Relaxed structures from a DFT study of Gd on B's site in BN (P63/mmc)

They can include metastable forms and reference structures, such as a clean host or a free molecule. Learned potentials proposed many of the starting structures, and made any amorphous part.

A periodic cell (B47GdN48), relaxed in r2SCAN+rVV10:
96
Lattice="3.7508 -6.4965 6.5286 -7.5016 0 6.5286 -5.001 -8.662 0" pbc="T T T"
N -3.624 -7.99 1.254
B -1.33 -0.711 1.272
N -0.022 -1.403 1.425
N -3.772 -3.566 1.535
B -2.531 -2.868 1.504
N -2.519 -5.76 1.586
B -3.785 -5.007 1.595
B -1.277 -5.031 1.631
N -1.271 -3.582 1.586
B -0.023 -2.85 1.568
N -5.03 -5.63 1.71
Gd -5.047 -7.471 2.735
N 1.205 -5.024 4.841
B -3.788 -12.247 4.894
N -5.042 -11.52 4.94
N -2.542 -11.521 4.893
N -8.789 -9.356 4.909
N -1.291 -9.357 4.913
B -8.799 -7.915 4.939
B -1.286 -7.918 4.943
N -0.046 -7.193 4.862
B -0.04 -5.748 4.875
N -1.295 -5.027 4.929
B -1.291 -3.583 4.933
N -5.039 -2.862 4.917
N -2.54 -2.86 4.937
B -5.044 -1.416 4.871
B -7.55 -10.082 4.964
B -5.041 -10.09 5.048
B -2.531 -10.086 4.953
B -7.547 -5.741 5.04
B -2.536 -5.743 5.045
B -6.291 -3.578 4.95
B -3.793 -3.578 4.972
N -6.291 -9.351 5.073
N -3.791 -9.352 5.065
N -7.538 -7.192 5.072
N -2.544 -7.192 5.076
N -6.29 -5.026 5.087
N -3.791 -5.026 5.095
B -5.042 -5.724 5.229
B -6.314 -7.92 5.254
B -3.77 -7.921 5.254
N -5.042 -7.19 5.319
N -2.662 -14.474 7.724
B -3.825 -13.717 7.907
B -11.208 -9.386 7.855
N 1.193 -7.945 7.921
N -9.982 -10.129 8.013
B -9.971 -7.221 7.967
B -0.046 -7.202 8.005
N -0.081 -5.76 8.003
N -3.78 -12.261 8.101
B -2.522 -11.499 8.127
N -2.546 -10.053 8.111
B -8.75 -9.375 8.102
B -1.282 -9.358 8.099
N -8.717 -7.93 8.09
N -1.29 -7.918 8.118
B -1.3 -5.038 8.149
B -5.007 -2.886 8.147
N -6.278 -12.257 8.188
B -7.519 -11.537 8.212
B -5.021 -11.539 8.178
N -7.509 -10.096 8.207
N -5.023 -10.09 8.228
B -6.266 -9.371 8.246
B -3.783 -9.352 8.199
N -3.783 -7.911 8.239
B -7.5 -7.198 8.21
B -2.53 -7.199 8.201
N -7.522 -5.751 8.215
N -2.542 -5.76 8.217
B -6.282 -5.022 8.237
N -6.275 -3.581 8.179
N -3.765 -3.604 8.223
N -6.259 -7.923 8.259
B -5.023 -7.19 8.277
N -5.034 -5.748 8.266
B -3.78 -5.038 8.252
N -5.043 -7.195 11.342
B -7.545 -14.41 11.382
N -8.792 -13.69 11.351
N -6.286 -13.69 11.393
B -8.79 -12.252 11.397
B -6.292 -12.249 11.415
N -7.539 -11.525 11.398
B -7.539 -10.085 11.403
B -5.04 -10.081 11.407
N -6.29 -9.36 11.374
N -3.788 -9.361 11.4
B -6.292 -7.916 11.365
B -3.792 -7.914 11.362
N -2.54 -7.195 11.356
B -5.039 -5.747 11.375
N -5.038 -11.525 11.453

A periodic cell (B47GdN48, charge -1, atomic moments summing to 0.5 μB), relaxed in r2SCAN+rVV10:
96
Lattice="3.7508 -6.4965 6.5286 -7.5016 0 6.5286 -5.001 -8.662 0" pbc="T T T"
B -1.314 -0.743 1.141
N -0.025 -1.431 1.436
B -2.524 -2.908 1.5
B -3.722 -9.391 1.571
N -3.764 -3.611 1.589
N -1.263 -3.617 1.573
B -0.019 -2.879 1.551
B -1.273 -5.066 1.684
B -2.502 -7.254 1.765
N -2.512 -5.786 1.778
B -3.787 -5.056 1.765
N -3.663 -8.03 1.865
N -5.034 -5.672 1.908
Gd -5.509 -7.547 2.897
B -3.756 -12.246 4.829
N -0.005 -7.192 4.821
B -0.004 -5.747 4.816
N 1.241 -5.023 4.762
N -5.006 -11.521 4.886
N -2.508 -11.519 4.853
B -7.504 -10.079 4.94
B -2.508 -10.079 4.936
N -8.759 -9.358 4.925
N -1.258 -9.356 4.898
B -8.76 -7.91 4.946
B -1.25 -7.912 4.925
N -1.252 -5.023 4.885
B -6.258 -3.587 4.943
B -1.255 -3.582 4.885
N -5.008 -2.865 4.917
N -2.504 -2.861 4.899
B -5.008 -1.417 4.887
B -5.008 -10.087 5.015
B -7.517 -5.748 5.033
B -2.494 -5.741 5.018
B -3.754 -3.58 4.957
N -6.254 -9.363 5.055
N -3.757 -9.351 5.061
N -7.512 -7.188 5.061
N -2.489 -7.184 5.075
N -6.255 -5.029 5.079
N -3.741 -5.018 5.088
B -3.73 -7.903 5.198
B -4.987 -5.732 5.2
B -6.262 -7.918 5.347
N -4.984 -7.18 5.348
N -2.64 -14.514 7.447
B -3.802 -13.763 7.694
N 1.205 -7.985 7.844
B -0.031 -7.24 7.919
N -0.065 -5.796 7.873
N -3.751 -12.308 7.996
N -6.257 -12.288 8.105
B -7.502 -11.562 8.149
B -4.995 -11.578 8.101
B -2.491 -11.539 8.139
N -9.98 -10.143 8.057
N -2.528 -10.088 8.084
B -8.745 -9.396 8.14
B -1.266 -9.392 8.101
N -1.274 -7.949 8.081
B -1.28 -5.07 8.062
B -4.998 -2.904 8.119
N -7.495 -10.122 8.175
N -5.005 -10.127 8.183
B -6.249 -9.398 8.22
B -3.764 -9.384 8.157
N -8.726 -7.952 8.181
N -3.767 -7.943 8.218
B -7.496 -7.228 8.23
B -2.516 -7.23 8.16
N -7.509 -5.78 8.222
N -5.017 -5.776 8.239
N -2.524 -5.789 8.17
B -6.268 -5.05 8.214
B -3.765 -5.064 8.202
N -6.264 -3.607 8.158
N -3.75 -3.627 8.16
N -6.248 -7.952 8.284
B -5.011 -7.22 8.258
N -8.759 -13.69 11.306
N -6.261 -9.363 11.342
B -6.257 -7.918 11.314
B -3.758 -7.919 11.332
N -5.008 -7.201 11.277
B -5.006 -5.752 11.332
B -7.514 -14.412 11.365
N -6.26 -13.69 11.403
B -8.762 -12.252 11.364
B -6.264 -12.249 11.414
N -7.512 -11.526 11.38
N -5.011 -11.525 11.445
B -7.511 -10.084 11.383
B -5.011 -10.083 11.387
N -3.757 -9.366 11.381
N -2.509 -7.196 11.361

A periodic cell (B47GdN48, charge -2, atomic moments summing to 1.2 μB), relaxed in r2SCAN+rVV10:
96
Lattice="3.7508 -6.4965 6.5286 -7.5016 0 6.5286 -5.001 -8.662 0" pbc="T T T"
B -3.731 -9.371 1.61
N -6.352 -7.978 1.59
N -3.652 -7.977 1.601
B -0.005 -2.881 1.62
N -0.001 -1.446 1.581
B -1.274 -0.709 1.615
N -1.252 -3.62 1.702
B -2.511 -2.897 1.726
N -2.52 -1.468 1.689
B -2.478 -7.262 1.797
B -1.264 -5.068 1.758
N -3.754 -3.602 1.823
N -2.5 -5.791 1.939
B -3.772 -5.033 2.128
N -5.01 -5.585 2.688
B -5.01 -5.768 4.305
N -5.008 -7.235 4.736
B -3.77 -12.273 4.803
N -2.506 -11.557 4.751
B -6.238 -7.934 4.834
B -3.779 -7.934 4.828
N -6.275 -5.052 4.817
N 1.233 -5.051 4.794
N -3.744 -5.049 4.821
N -5.007 -11.551 4.912
B -5.011 -10.103 4.914
B -2.515 -10.105 4.856
N -8.763 -9.387 4.914
N -6.259 -9.387 4.94
N -3.758 -9.392 4.907
N -1.261 -9.386 4.88
B -8.75 -7.941 4.864
B -1.269 -7.935 4.902
N -7.509 -7.221 4.864
N -2.511 -7.22 4.876
N -0.011 -7.218 4.918
B -7.496 -5.77 4.871
B -2.521 -5.768 4.894
B -0.012 -5.771 4.901
B -6.265 -3.633 4.89
B -3.756 -3.629 4.911
N -5.01 -2.895 4.898
B -5.011 -1.457 4.885
B -7.507 -10.106 4.952
N -1.255 -5.051 4.959
B -1.26 -3.61 4.955
N -2.505 -2.886 4.987
Gd -1.257 -13.125 7.02
B -7.496 -11.569 8.114
N -6.24 -7.958 8.14
N -3.758 -7.948 8.1
B -5.001 -7.228 8.087
B -2.509 -7.231 8.114
N -5.013 -5.786 8.074
N -2.52 -5.789 8.09
B -6.262 -5.063 8.106
B -3.764 -5.071 8.058
N -6.255 -3.621 8.117
N -3.749 -3.629 8.075
B -4.998 -2.904 8.108
N -6.251 -12.289 8.163
N -9.983 -10.138 8.177
N -7.49 -10.129 8.154
N -4.999 -10.123 8.212
B -8.74 -9.405 8.199
B -6.242 -9.403 8.162
B -3.749 -9.39 8.203
N -1.265 -7.948 8.177
B -7.484 -7.235 8.205
B -0.013 -7.234 8.214
N -7.506 -5.788 8.182
B -1.272 -5.072 8.177
B -3.777 -13.758 8.304
B -4.988 -11.573 8.265
N -2.513 -10.085 8.331
B -1.257 -9.383 8.301
N -8.705 -7.965 8.289
N -0.05 -5.795 8.265
N -3.754 -12.29 8.426
B -2.473 -11.534 8.585
N -8.758 -13.722 11.066
B -8.757 -12.269 11.061
B -7.505 -14.45 11.25
N -6.257 -13.713 11.318
B -6.248 -12.271 11.338
N -7.511 -11.552 11.283
N -2.511 -7.231 11.34
B -5.007 -5.779 11.301
B -7.513 -10.104 11.395
B -3.763 -7.951 11.391
B -6.261 -7.94 11.433
N -5.011 -7.228 11.364
N -5.016 -11.55 11.451
B -5.011 -10.108 11.461
N -6.265 -9.386 11.456
N -3.766 -9.387 11.465

A periodic cell (B47GdN48, charge -3, atomic moments summing to 0.7 μB), relaxed in r2SCAN+rVV10:
96
Lattice="3.7508 -6.4965 6.5286 -7.5016 0 6.5286 -5.001 -8.662 0" pbc="T T T"
B -3.731 -9.37 1.586
N -6.347 -7.973 1.551
N -3.657 -7.98 1.572
B -0.011 -2.883 1.608
N -0.003 -1.448 1.563
B -1.274 -0.699 1.595
B -1.278 -5.073 1.746
N -1.258 -3.623 1.699
B -2.519 -2.893 1.735
N -2.519 -1.463 1.688
B -2.487 -7.265 1.781
N -3.758 -3.592 1.849
N -2.517 -5.791 1.895
B -3.801 -5.041 2.083
N -5.004 -5.62 2.697
B -5.009 -5.768 4.285
N -5.008 -7.239 4.737
B -3.766 -12.271 4.81
N -2.508 -11.553 4.754
B -6.24 -7.933 4.839
B -3.777 -7.934 4.843
N -6.273 -5.056 4.811
N -3.744 -5.048 4.812
N 1.236 -5.049 4.804
N -5.006 -11.549 4.917
B -5.01 -10.103 4.927
B -2.512 -10.109 4.88
N -8.764 -9.386 4.916
N -6.26 -9.388 4.944
N -3.759 -9.391 4.929
N -1.262 -9.382 4.892
B -8.755 -7.937 4.867
B -1.268 -7.934 4.911
N -7.508 -7.221 4.864
N -2.511 -7.216 4.884
N -0.01 -7.215 4.928
B -7.497 -5.77 4.864
B -2.522 -5.764 4.89
B -0.008 -5.768 4.906
B -6.265 -3.639 4.889
B -3.757 -3.63 4.909
N -5.011 -2.9 4.906
B -5.015 -1.46 4.886
B -7.51 -10.105 4.956
N -1.254 -5.048 4.957
B -1.259 -3.607 4.956
N -2.505 -2.885 4.985
Gd -1.249 -13.094 6.947
N -3.749 -3.627 8.042
B -7.492 -11.573 8.102
N -3.758 -7.944 8.123
B -5.002 -7.228 8.102
B -2.51 -7.225 8.13
N -5.016 -5.786 8.076
N -2.52 -5.784 8.09
B -6.268 -5.066 8.108
B -3.765 -5.069 8.057
N -6.258 -3.623 8.106
B -4.999 -2.907 8.089
N -6.246 -12.286 8.159
N -9.983 -10.142 8.165
N -7.487 -10.131 8.15
N -4.993 -10.125 8.223
B -8.738 -9.409 8.194
B -6.235 -9.409 8.17
B -3.74 -9.388 8.233
N -6.241 -7.961 8.152
N -1.266 -7.936 8.2
B -7.488 -7.24 8.209
B -0.013 -7.227 8.218
N -7.514 -5.791 8.184
B -1.271 -5.069 8.179
B -3.77 -13.753 8.281
B -4.973 -11.58 8.264
B -1.26 -9.372 8.339
N -8.71 -7.97 8.283
N -0.048 -5.79 8.261
N -3.738 -12.289 8.393
N -2.508 -10.078 8.36
B -2.434 -11.547 8.524
N -8.757 -13.717 11.046
B -8.758 -12.273 11.047
B -7.522 -14.447 11.318
N -6.257 -13.712 11.335
B -6.25 -12.272 11.343
N -7.51 -11.551 11.288
B -4.995 -5.778 11.33
B -7.515 -10.11 11.421
B -3.761 -7.958 11.391
B -6.259 -7.94 11.444
N -5.009 -7.234 11.369
N -2.512 -7.24 11.35
N -5.015 -11.55 11.455
B -5.012 -10.11 11.472
N -6.266 -9.387 11.477
N -3.766 -9.394 11.472

A periodic cell (B47GdN48, charge -1, atomic moments summing to 0.6 μB), relaxed in r2SCAN+rVV10:
96
Lattice="3.7508 -6.4965 6.5286 -7.5016 0 6.5286 -5.001 -8.662 0" pbc="T T T"
N -6.348 -7.99 1.535
B -3.733 -9.396 1.634
B -0.009 -2.895 1.603
N -0.005 -1.459 1.574
B -1.272 -0.727 1.587
N -3.66 -7.997 1.671
B -1.28 -5.071 1.731
N -1.262 -3.628 1.679
B -2.51 -2.895 1.721
N -2.52 -1.469 1.654
B -2.485 -7.269 1.841
N -2.54 -5.783 1.923
N -3.756 -3.594 1.881
B -3.753 -4.991 2.248
N -5 -5.598 2.707
B -5.011 -5.772 4.352
B -3.768 -12.27 4.795
N -2.507 -11.552 4.751
B -6.241 -7.936 4.85
N -5.009 -7.234 4.758
N -6.275 -5.052 4.83
N 1.245 -5.054 4.777
N -3.742 -5.048 4.835
N -5.003 -11.552 4.908
B -5.009 -10.103 4.917
B -2.515 -10.097 4.858
N -8.761 -9.386 4.91
N -6.257 -9.388 4.939
N -3.757 -9.388 4.912
N -1.261 -9.383 4.883
B -8.749 -7.943 4.866
B -3.778 -7.932 4.85
B -1.269 -7.933 4.904
N -7.511 -7.222 4.866
N -2.509 -7.217 4.89
N -0.008 -7.216 4.9
B -7.5 -5.771 4.875
B -2.518 -5.767 4.915
B -0.014 -5.775 4.894
B -6.264 -3.631 4.893
B -3.754 -3.625 4.93
N -5.009 -2.894 4.908
B -5.005 -1.458 4.873
B -7.504 -10.107 4.958
N -1.25 -5.051 4.97
B -1.257 -3.609 4.963
N -2.502 -2.886 4.995
Gd -1.233 -13.162 7.1
B -7.49 -11.569 8.117
N -6.244 -7.96 8.133
N -3.758 -7.943 8.099
B -5.005 -7.229 8.078
B -2.51 -7.225 8.111
N -5.018 -5.787 8.071
N -2.518 -5.784 8.087
B -6.272 -5.069 8.091
B -3.765 -5.071 8.057
N -6.26 -3.628 8.106
N -3.747 -3.63 8.089
B -5 -2.912 8.111
N -6.239 -12.285 8.156
B -4.971 -11.571 8.238
N -9.985 -10.146 8.185
N -7.489 -10.129 8.154
N -4.992 -10.123 8.199
B -8.741 -9.41 8.207
B -6.24 -9.405 8.154
B -3.748 -9.381 8.213
N -1.262 -7.938 8.181
B -7.491 -7.239 8.198
B -0.011 -7.226 8.193
N -7.523 -5.791 8.164
N -0.041 -5.787 8.231
B -1.268 -5.067 8.161
B -3.773 -13.749 8.256
B -1.263 -9.364 8.347
N -8.715 -7.967 8.296
N -3.72 -12.286 8.375
N -2.51 -10.067 8.379
B -2.463 -11.505 8.613
N -8.761 -13.719 11.122
B -8.766 -12.26 11.115
B -7.499 -14.458 11.222
B -5.025 -5.793 11.196
N -6.265 -13.717 11.332
B -6.253 -12.272 11.341
N -7.519 -11.553 11.299
B -3.76 -7.954 11.34
N -5.011 -7.224 11.288
N -2.509 -7.23 11.301
N -5.02 -11.55 11.446
B -7.517 -10.098 11.39
B -5.013 -10.107 11.445
N -6.267 -9.384 11.432
N -3.767 -9.385 11.449
B -6.267 -7.941 11.392

A periodic cell (B99GdN100), relaxed in r2SCAN+rVV10:
200
Lattice="12.5026 0 0 6.2513 10.8276 0 0 0 13.0573" pbc="T T T"
Gd 12.539 1.432 0.572
N 6.254 0.719 1.619
N 5.004 2.888 1.636
N 7.501 2.889 1.628
B 6.252 3.61 1.614
N 3.755 5.053 1.641
N 6.253 5.053 1.597
N 8.751 5.054 1.628
B 5.004 5.774 1.619
B 7.502 5.774 1.613
N 5.004 7.216 1.638
N 7.503 7.217 1.634
N 10.006 7.218 1.623
N 12.505 7.227 1.641
N 15.003 7.219 1.634
B 11.256 7.94 1.634
B 13.753 7.941 1.639
N 11.263 9.379 1.636
N 13.747 9.379 1.637
B 12.505 10.104 1.632
B 5.019 1.442 1.67
B 7.489 1.443 1.662
B 3.748 3.606 1.677
B 8.757 3.607 1.663
B 9.997 5.787 1.664
B 12.504 5.791 1.73
B 15.012 5.787 1.679
B 6.254 7.946 1.673
B 8.763 7.927 1.668
B 16.248 7.927 1.676
B 10.021 10.096 1.732
B 14.99 10.097 1.725
N 3.799 0.713 1.771
N 8.71 0.714 1.754
B 9.963 1.419 1.85
N 2.499 2.884 1.778
N 10.005 2.887 1.754
N 11.239 5.095 1.758
N 13.77 5.096 1.771
N 8.785 9.348 1.768
N 16.226 9.349 1.764
N 6.255 9.388 1.771
N 11.129 0.65 1.934
B 2.547 1.415 1.894
N 12.503 3.032 1.948
B 11.255 3.657 1.856
B 13.752 3.659 1.873
B 7.55 10.081 1.89
B 17.462 10.083 1.863
N 1.381 0.647 2.004
B 1.249 0.723 4.927
B 3.751 0.722 4.933
B 6.253 0.722 4.917
B 8.755 0.722 4.923
B 11.258 0.724 4.922
N 5.003 1.444 4.928
N 7.503 1.444 4.921
N 10.003 1.444 4.937
B 2.501 2.887 4.938
B 5.003 2.887 4.919
B 7.504 2.887 4.914
B 10.005 2.886 4.928
B 12.504 2.883 4.924
N 3.753 3.609 4.93
N 6.253 3.609 4.912
N 8.753 3.609 4.922
N 11.253 3.609 4.94
N 13.755 3.609 4.945
B 3.752 5.052 4.92
B 6.253 5.053 4.908
B 8.753 5.052 4.914
B 11.254 5.051 4.926
B 13.755 5.051 4.929
N 5.003 5.774 4.913
N 7.503 5.774 4.911
N 10.003 5.774 4.923
N 12.504 5.774 4.929
N 15.005 5.774 4.927
B 5.003 7.218 4.918
B 7.503 7.218 4.918
B 10.003 7.218 4.918
B 12.504 7.217 4.915
B 15.005 7.218 4.918
N 6.253 7.939 4.927
N 8.753 7.939 4.927
N 11.254 7.94 4.916
N 13.754 7.94 4.915
N 16.255 7.939 4.924
B 6.253 9.384 4.935
B 8.752 9.384 4.932
B 11.253 9.384 4.916
B 13.755 9.384 4.913
B 16.256 9.384 4.925
N 7.503 10.104 4.948
N 10.004 10.105 4.933
N 12.504 10.105 4.915
N 15.004 10.105 4.926
N 17.505 10.104 4.94
N 2.503 1.444 4.95
N 12.504 1.443 4.957
N 1.255 0.718 8.094
N 3.755 0.719 8.129
N 8.755 0.718 8.125
N 11.255 0.718 8.09
B 2.506 1.441 8.1
B 5.005 1.441 8.14
B 7.505 1.44 8.138
B 10.004 1.441 8.097
B 12.506 1.44 8.073
N 2.503 2.885 8.114
N 5.004 2.884 8.148
N 7.505 2.884 8.147
N 10.005 2.885 8.111
N 12.505 2.885 8.091
B 3.754 3.606 8.132
B 6.254 3.606 8.15
B 8.754 3.607 8.131
B 11.254 3.607 8.098
B 13.756 3.608 8.099
N 3.753 5.05 8.146
N 8.754 5.05 8.147
N 11.254 5.05 8.127
N 13.755 5.05 8.127
B 5.003 5.771 8.148
B 7.503 5.771 8.149
B 10.004 5.772 8.139
B 12.504 5.773 8.131
B 15.005 5.772 8.137
N 5.003 7.215 8.144
N 7.504 7.215 8.147
N 15.005 7.215 8.149
B 6.253 7.936 8.13
B 8.754 7.937 8.14
B 13.755 7.937 8.149
B 16.255 7.936 8.136
N 6.255 9.38 8.112
N 8.756 9.381 8.129
N 16.256 9.38 8.125
B 7.506 10.101 8.099
B 10.007 10.102 8.133
B 15.005 10.102 8.128
B 17.506 10.101 8.097
N 6.255 0.719 8.152
N 6.253 5.05 8.156
N 10.004 7.215 8.153
N 12.505 7.216 8.153
B 11.254 7.937 8.151
N 11.256 9.381 8.155
N 13.756 9.381 8.151
B 12.506 10.103 8.15
N 12.503 1.445 11.033
B 1.268 0.713 11.1
B 11.235 0.713 11.104
B 12.502 2.909 11.104
N 2.498 1.444 11.252
N 10.004 1.444 11.25
B 2.508 2.893 11.282
B 9.995 2.892 11.282
N 11.254 3.609 11.25
N 13.751 3.608 11.253
B 6.252 9.377 11.28
N 7.502 10.109 11.251
N 17.505 10.109 11.251
B 3.757 0.72 11.362
B 6.252 0.721 11.435
B 8.747 0.72 11.36
N 5 1.444 11.416
N 7.504 1.444 11.415
B 5.002 2.887 11.414
B 7.501 2.887 11.414
N 3.749 3.609 11.38
N 6.252 3.609 11.432
N 8.754 3.609 11.38
B 3.751 5.055 11.413
B 6.252 5.054 11.434
B 8.752 5.055 11.415
B 11.253 5.06 11.361
B 13.753 5.06 11.361
N 5.001 5.776 11.43
N 7.503 5.776 11.432
N 10.004 5.774 11.417
N 12.503 5.774 11.391
N 15.002 5.774 11.415
B 5 7.219 11.412
B 7.503 7.219 11.414
B 10.004 7.22 11.436
B 12.503 7.221 11.436
B 15.002 7.22 11.434
N 6.252 7.943 11.378
N 8.752 7.943 11.417
N 11.253 7.941 11.443
N 13.753 7.941 11.441
N 16.254 7.943 11.414
B 8.758 9.382 11.361
B 11.255 9.384 11.437
B 13.752 9.384 11.435
B 16.249 9.382 11.36
N 10.002 10.107 11.391
N 12.503 10.106 11.442
N 15.005 10.107 11.39

A periodic cell (B99GdN100, charge -1, atomic moments summing to 0.6 μB), relaxed in r2SCAN+rVV10:
200
Lattice="12.5026 0 0 6.2513 10.8276 0 0 0 13.0573" pbc="T T T"
Gd 12.602 1.454 0.542
N 6.254 0.72 1.611
B 7.493 1.443 1.648
N 5 2.888 1.647
N 7.498 2.89 1.623
B 6.249 3.61 1.614
N 6.249 5.053 1.599
N 8.747 5.055 1.623
B 5 5.776 1.62
B 7.498 5.775 1.608
N 5.002 7.218 1.635
N 7.5 7.217 1.628
N 10.004 7.221 1.607
N 12.503 7.229 1.631
N 15.002 7.223 1.631
B 11.254 7.942 1.618
B 13.752 7.943 1.628
N 11.262 9.38 1.623
N 13.747 9.381 1.624
B 12.505 10.105 1.618
N 8.714 0.716 1.732
B 5.017 1.442 1.672
B 3.741 3.604 1.696
B 8.757 3.606 1.654
N 3.75 5.053 1.653
B 9.993 5.788 1.651
B 12.501 5.793 1.727
B 15.009 5.79 1.685
B 8.76 7.928 1.653
B 16.248 7.935 1.665
B 6.251 7.951 1.668
N 16.228 9.355 1.748
B 10.018 10.096 1.725
B 14.993 10.101 1.702
N 3.798 0.712 1.78
B 9.978 1.417 1.831
N 2.495 2.883 1.815
N 10.001 2.891 1.75
N 11.234 5.1 1.75
N 13.767 5.099 1.784
N 8.784 9.346 1.758
N 6.255 9.388 1.777
B 17.465 10.101 1.85
N 11.144 0.663 1.942
B 2.54 1.408 1.933
B 11.25 3.659 1.858
B 13.741 3.658 1.9
B 7.549 10.082 1.909
N 12.494 3.038 1.975
N 1.383 0.638 2.069
B 1.247 0.724 4.921
B 3.75 0.723 4.935
B 6.253 0.723 4.913
B 8.756 0.723 4.914
B 11.258 0.724 4.907
N 5.003 1.444 4.928
N 7.502 1.444 4.915
N 10.002 1.444 4.929
B 2.501 2.886 4.941
B 5.002 2.887 4.92
B 7.504 2.887 4.909
B 10.005 2.886 4.921
B 12.503 2.882 4.918
N 3.753 3.609 4.935
N 6.253 3.609 4.91
N 8.752 3.61 4.917
N 11.252 3.609 4.937
N 13.755 3.609 4.947
B 11.253 5.05 4.921
B 3.752 5.052 4.921
B 6.253 5.053 4.906
B 8.753 5.052 4.91
B 13.754 5.05 4.928
N 5.003 5.774 4.913
N 7.502 5.774 4.908
N 10.002 5.774 4.919
N 12.504 5.774 4.926
N 15.005 5.774 4.927
B 5.003 7.218 4.915
B 7.502 7.218 4.916
B 10.002 7.218 4.914
B 12.504 7.217 4.91
B 15.005 7.218 4.914
N 6.252 7.939 4.926
N 8.753 7.939 4.925
N 11.253 7.94 4.911
N 13.754 7.94 4.909
N 16.255 7.939 4.92
B 6.252 9.385 4.931
B 8.75 9.385 4.931
B 11.253 9.384 4.912
B 13.755 9.384 4.905
B 16.257 9.385 4.917
N 10.003 10.105 4.932
N 12.504 10.105 4.909
N 15.004 10.105 4.916
N 17.505 10.104 4.933
N 2.503 1.444 4.956
N 12.504 1.444 4.952
N 7.502 10.104 4.951
N 1.25 0.718 8.098
N 3.75 0.719 8.13
N 6.251 0.719 8.149
N 8.751 0.718 8.129
N 11.251 0.719 8.101
B 2.499 1.44 8.107
B 5.001 1.44 8.142
B 7.502 1.44 8.143
B 10.002 1.44 8.121
B 12.499 1.44 8.095
N 2.499 2.885 8.117
N 5 2.885 8.148
N 7.501 2.884 8.147
N 10.001 2.885 8.119
N 12.501 2.886 8.096
B 3.749 3.606 8.136
B 8.751 3.606 8.137
B 11.25 3.607 8.106
B 13.75 3.607 8.106
N 3.749 5.05 8.147
N 8.75 5.051 8.146
N 11.25 5.051 8.127
N 13.75 5.051 8.128
B 10.001 5.772 8.14
B 12.5 5.773 8.132
B 15.001 5.772 8.14
N 4.999 7.216 8.145
N 7.5 7.215 8.145
N 10 7.216 8.149
N 12.5 7.216 8.149
N 15.001 7.215 8.147
B 6.249 7.939 8.136
B 8.75 7.938 8.14
B 11.25 7.938 8.149
B 13.751 7.938 8.148
B 16.251 7.939 8.141
N 6.251 9.381 8.118
N 8.752 9.381 8.128
N 13.751 9.381 8.147
N 16.252 9.381 8.129
B 7.5 10.102 8.107
B 10.002 10.103 8.133
B 12.502 10.103 8.149
B 15.003 10.103 8.134
B 17.502 10.104 8.12
B 6.251 3.606 8.152
N 6.249 5.05 8.156
B 4.999 5.773 8.15
B 7.5 5.772 8.15
N 11.252 9.381 8.15
N 12.516 1.45 11.049
B 1.262 0.722 11.106
B 12.509 2.896 11.115
B 8.752 0.727 11.342
N 2.506 1.446 11.25
N 9.981 1.452 11.264
B 2.511 2.892 11.286
B 9.988 2.878 11.285
N 11.254 3.604 11.266
N 13.759 3.61 11.254
B 6.238 9.373 11.277
B 16.259 9.378 11.338
N 7.5 10.108 11.261
N 17.501 10.08 11.257
B 3.756 0.72 11.358
B 6.252 0.721 11.42
B 11.254 0.721 11.379
N 4.999 1.443 11.412
N 7.495 1.444 11.389
B 5.003 2.887 11.413
B 7.499 2.886 11.398
N 3.753 3.609 11.384
N 6.249 3.609 11.426
N 8.747 3.611 11.36
B 11.253 5.048 11.364
B 3.753 5.052 11.413
B 6.252 5.051 11.428
B 8.752 5.051 11.402
B 13.755 5.056 11.361
N 5.001 5.771 11.425
N 7.502 5.773 11.421
N 10.004 5.772 11.41
N 12.503 5.771 11.388
N 15.003 5.771 11.412
B 5 7.214 11.394
B 7.502 7.216 11.399
B 10.003 7.217 11.429
B 12.504 7.218 11.429
B 15.004 7.216 11.419
N 6.253 7.932 11.354
N 8.752 7.941 11.407
N 11.252 7.939 11.436
N 13.753 7.938 11.428
N 16.252 7.931 11.386
B 8.75 9.384 11.36
B 11.254 9.383 11.428
B 13.759 9.386 11.422
N 10.001 10.106 11.386
N 12.502 10.104 11.428
N 15.003 10.104 11.378
